Crystal record: Zr10PdPt (C2/m)

This crystal was modelled from Ti5Pd (Cmmm) by replacing 50% of the Pd by Pt in an ordered pattern, then replacing Ti by Zr.

r2SCAN: meta-GGA DFT, gave the structure
HSE06: hybrid DFT, relaxed for itself
PBEsol: plane-wave DFT, relaxed for itself
PET-OMAD-S: machine-learned potential, relaxed for itself

Computing times, on virtual CPUs of a shared AMD EPYC server
Method | k-points | One run
r2SCAN | 6×6×5 | 2.1 min on 1 CPU
PBEsol | 6×6×5 | 93 s on 1 CPU
r2SCAN+SOC | 6×6×5 | 1.9 min on 4 CPUs
HSE06 | 6×6×5 | 89 s on 8 CPUs
PET-OMAD-S | n/a | under 1 s on 1 CPU
One run is the wall time to compute the 12-atom cell from scratch, at fixed geometry with those k-points, plus any analysis of its bands, orbitals and charges, which differs between methods.

r2SCAN: This metal's shear constants change too much with the k-mesh or smearing to give. HSE06 tends to make a metal's bands too wide and its moments too large, so a GGA is often nearer to measurement. The density of states is a broadened average over interpolated bands, and can be 20% or more from the value at the Fermi level itself.

The crystal is monoclinic (C2/m). Its primitive cell in fractional coordinates:
a, b, c = 5.99, 5.99, 7.888 Å; α, β, γ = 104.37°, 75.63°, 108.02°
Zr 0 0 0
Zr 0.5 0.5 0
Zr 0.1766 0.8259 0.299
Zr 0.6741 0.3234 0.299
Zr 0.3259 0.6766 0.701
Zr 0.8234 0.1741 0.701
Zr 0.3388 0.1612 0.6458
Zr 0.8386 0.6614 0.6445
Zr 0.6612 0.8388 0.3542
Zr 0.1614 0.3386 0.3555
Pt 0.5 0 0
Pd 0 0.5 0

Property | r2SCAN | HSE06 | PBEsol | PET-OMAD-S
Formation energy (eV/atom) | −0.263 | −0.253 | −0.274 | −0.283
Volume per atom (Å³) | 21.35 | 21.40 | 20.50 | 20.57
Bulk modulus (GPa) | 107 | n/a | 114 | 92
Density of states within 0.4 eV of E_F (states/eV per atom) | 1.14 | 0.88 | 1.18 | n/a
Highest phonon at Γ (cm⁻¹) | n/a | n/a | 207 | 203

It has no band gap in r2SCAN, and the states at the Fermi level are mainly Zr d. It has none in HSE06 either.

At 0 K, PBEsol finds no imaginary vibration at the zone centre, though PET-OMAD-S finds a vibration that is very soft or unstable.